Tetragonal CsLiSe from first principles

CsLiSe was built from KLiSe (P4/nmm) by replacing K by Cs.

Method
PBEsol: plane-wave DFT (VASP), gave the structure
G0W0@PBE: many-body GW (VASP), at the PBEsol geometry
PET-OMAD-S: machine-learned potential, relaxed for itself

Computing times, on virtual CPUs of a shared Intel Xeon server
Method | k-points | One run
PBEsol (VASP) | 6×6×4 | not given
SCAN (VASP) | 6×6×4 | not given
HSE06@PBE (GPAW) | 3×3×2 | 22 s on 2 CPUs
G0W0@PBE (VASP) | 3×3×2 | not given
PET-OMAD-S | n/a | under 1 s on 1 CPU
One run is the wall time to compute the 6-atom cell from scratch, at fixed geometry with those k-points, plus any analysis of its bands, orbitals and charges, which differs between methods.

The G0W0@PBE gap is rough, as its k-mesh is coarse. The thermal expansion is from quasi-harmonic theory to first order, for the perfect crystal. Against 85 measured crystals, PBEsol's mean coefficient was typically 8% off in insulators and 12% in metals, mostly too low, and one time in ten a quarter off or more. The phonons were computed in supercells, with k-meshes of their own. The learned potential's expansion is only a rough guide: typically 10% off PBEsol's, and at times a third or more.

Structure
The crystal is tetragonal (P4/nmm). Its primitive cell in POSCAR format:
CsLiSe
1.0
4.6306 0 0
0 4.6306 0
0 0 7.8371
Li Cs Se
2 2 2
Direct
0.5 0.5 0
0 0 0
0.5 0 0.6587
0 0.5 0.3413
0.5 0 0.1679
0 0.5 0.8321

Properties
Method | Band gap (eV) | Formation energy (eV/atom) | Volume per atom (Å³) | Mean linear thermal expansion coefficient at 300 K (10⁻⁶/K)
PBEsol | 2.39 | −1.211 | 28.01 | 29.9
G0W0@PBE | 3.87 | n/a | n/a | n/a
PET-OMAD-S | n/a | −1.220 | 27.92 | 28.3

In PBEsol the gap is direct; the valence edge is mainly Se p; the conduction edge is mainly Cs d.

Stability
At 0 K, PBEsol finds no imaginary vibration at the zone centre.